Na4MgCdCl8 (P2/m)

Na4MgCdCl8 was derived from Na2CdCl4 (Pbam) by replacing 50% of the Cd by Mg in an ordered pattern.

The geometry is from PBEsol (VASP, 450 eV cutoff) under symmetry constraints. Single-point runs followed with the hybrid HSE06@PBE (GPAW) and TPSS (VASP). Values from the machine-learned potential SevenNet-l3i5 follow a separate relaxation.

Computing times, on virtual CPUs of a shared server
Method | k-points | One run
PBEsol (VASP) | 4×2×6 | not given
TPSS (VASP) | 4×2×6 | not given
HSE06@PBE (GPAW) | 2×1×4 | 1.8 min on 2 CPUs
SevenNet-l3i5 | n/a | under 1 s on 1 CPU
One run is the wall time to compute the 14-atom cell from scratch, at fixed geometry with those k-points, plus any analysis of its bands, orbitals and charges, which differs between methods.

The crystal is monoclinic (P2/m). Its primitive cell in extended XYZ format, in Å:
14
Lattice="6.936 0.0278 0 0.0475 11.8082 0 0 0 3.8506" pbc="T T T"
Na 0.646 8.001 1.925
Na 6.338 3.835 1.925
Na 2.863 2.216 1.925
Na 4.12 9.62 1.925
Cl 5.107 6.444 1.925
Cl 1.876 5.392 1.925
Cl 0.865 2.435 0
Cl 6.119 9.401 0
Cl 4.329 3.618 0
Cl 2.655 8.218 0
Cl 1.781 11.29 1.925
Cl 5.202 0.546 1.925
Mg 3.492 5.918 0
Cd 0 0 0

Mg has 6 Cl at 2.45 to 2.57 Å; Cd has 6 Cl at 2.58 to 2.64 Å.

At 0 K, PBEsol finds no imaginary vibration at the zone centre.

Band gap (eV): PBEsol gives 3.98, HSE06@PBE gives 5.43, TPSS gives 4.45
Formation energy (eV/atom): PBEsol gives −1.703, SevenNet-l3i5 gives −1.696
Volume per atom (Å³): PBEsol gives 22.53, SevenNet-l3i5 gives 23.82
Mean static permittivity: PBEsol gives 7.7
Bulk modulus (GPa): PBEsol gives 28, SevenNet-l3i5 gives 24
Harmonic-mean electron mass (m_e): PBEsol gives 0.466, TPSS gives 0.517

In PBEsol the gap is indirect; the valence edge is mainly Cl p. Local-orbital PBE+D3 in the program CP2K has no result, as its relaxation didn't settle in 14 steps.